Relaxed structures: BaO2

Shear strain was applied to BaO2 between [001] and [110]. The strain is the decrease of the right angle between them, in hundredths of a radian. Only the atoms relaxed in the strained cells.

BaO2 (I4/mmm), +1.5% shear strain between [001] and [110], relaxed in HSE06 (VASP):
{"group": "C2/m", "cell": {"a": 5.38, "b": 5.38, "c": 4.327, "beta": 127.58}, "sites": [["Ba", "2a", 0, 0, 0], ["O", "4i", 0.1054, 0.5, 0.2141]]}

BaO2 (I4/mmm), +1.5% shear strain between [001] and [110], relaxed in PBEsol (VASP):
{"group": "C2/m", "cell": {"a": 5.336, "b": 5.336, "c": 4.272, "beta": 127.79}, "sites": [["Ba", "2a", 0, 0, 0], ["O", "4i", 0.1073, 0.5, 0.2189]]}

BaO2 (I4/mmm), +1.5% shear strain between [001] and [110], relaxed in r2SCAN (VASP):
{"group": "C2/m", "cell": {"a": 5.387, "b": 5.387, "c": 4.329, "beta": 127.61}, "sites": [["Ba", "2a", 0, 0, 0], ["O", "4i", 0.1067, 0.5, 0.2175]]}

BaO2 (I4/mmm), +1.5% shear strain between [001] and [110], relaxed in OFR2 (VASP):
{"group": "C2/m", "cell": {"a": 5.334, "b": 5.334, "c": 4.29, "beta": 127.58}, "sites": [["Ba", "2a", 0, 0, 0], ["O", "4i", 0.1081, 0.5, 0.2207]]}

BaO2 (I4/mmm), +1.5% shear strain between [001] and [110], relaxed in WC (SIESTA):
{"group": "C2/m", "cell": {"a": 5.355, "b": 5.355, "c": 4.294, "beta": 127.71}, "sites": [["Ba", "2a", 0, 0, 0], ["O", "4i", 0.1074, 0.5, 0.2198]]}

BaO2 (I4/mmm), +3% shear strain between [001] and [110], relaxed in HSE06 (VASP):
{"group": "C2/m", "cell": {"a": 5.381, "b": 5.38, "c": 4.295, "beta": 127.04}, "sites": [["Ba", "2a", 0, 0, 0], ["O", "4i", 0.1037, 0.5, 0.2142]]}

BaO2 (I4/mmm), +3% shear strain between [001] and [110], relaxed in PBEsol (VASP):
{"group": "C2/m", "cell": {"a": 5.337, "b": 5.336, "c": 4.24, "beta": 127.26}, "sites": [["Ba", "2a", 0, 0, 0], ["O", "4i", 0.1051, 0.5, 0.219]]}

BaO2 (I4/mmm), +3% shear strain between [001] and [110], relaxed in r2SCAN (VASP):
{"group": "C2/m", "cell": {"a": 5.388, "b": 5.387, "c": 4.297, "beta": 127.08}, "sites": [["Ba", "2a", 0, 0, 0], ["O", "4i", 0.1048, 0.5, 0.2176]]}

BaO2 (I4/mmm), +3% shear strain between [001] and [110], relaxed in OFR2 (VASP):
{"group": "C2/m", "cell": {"a": 5.334, "b": 5.334, "c": 4.258, "beta": 127.04}, "sites": [["Ba", "2a", 0, 0, 0], ["O", "4i", 0.106, 0.5, 0.2207]]}

BaO2 (I4/mmm), +3% shear strain between [001] and [110], relaxed in WC (SIESTA):
{"group": "C2/m", "cell": {"a": 5.356, "b": 5.355, "c": 4.263, "beta": 127.18}, "sites": [["Ba", "2a", 0, 0, 0], ["O", "4i", 0.1049, 0.5, 0.2199]]}

BaO2 (I4/mmm), +4.5% shear strain between [001] and [110], relaxed in HSE06 (VASP):
{"group": "C2/m", "cell": {"a": 5.381, "b": 5.38, "c": 4.263, "beta": 126.51}, "sites": [["Ba", "2a", 0, 0, 0], ["O", "4i", 0.1022, 0.5, 0.2142]]}

BaO2 (I4/mmm), +4.5% shear strain between [001] and [110], relaxed in PBEsol (VASP):
{"group": "C2/m", "cell": {"a": 5.338, "b": 5.336, "c": 4.209, "beta": 126.73}, "sites": [["Ba", "2a", 0, 0, 0], ["O", "4i", 0.1027, 0.5, 0.2191]]}

BaO2 (I4/mmm), +4.5% shear strain between [001] and [110], relaxed in r2SCAN (VASP):
{"group": "C2/m", "cell": {"a": 5.388, "b": 5.387, "c": 4.265, "beta": 126.55}, "sites": [["Ba", "2a", 0, 0, 0], ["O", "4i", 0.1029, 0.5, 0.2176]]}

BaO2 (I4/mmm), +4.5% shear strain between [001] and [110], relaxed in OFR2 (VASP):
{"group": "C2/m", "cell": {"a": 5.335, "b": 5.334, "c": 4.227, "beta": 126.51}, "sites": [["Ba", "2a", 0, 0, 0], ["O", "4i", 0.1039, 0.5, 0.2208]]}

BaO2 (I4/mmm), +4.5% shear strain between [001] and [110], relaxed in WC (SIESTA):
{"group": "C2/m", "cell": {"a": 5.357, "b": 5.355, "c": 4.231, "beta": 126.64}, "sites": [["Ba", "2a", 0, 0, 0], ["O", "4i", 0.1023, 0.5, 0.22]]}
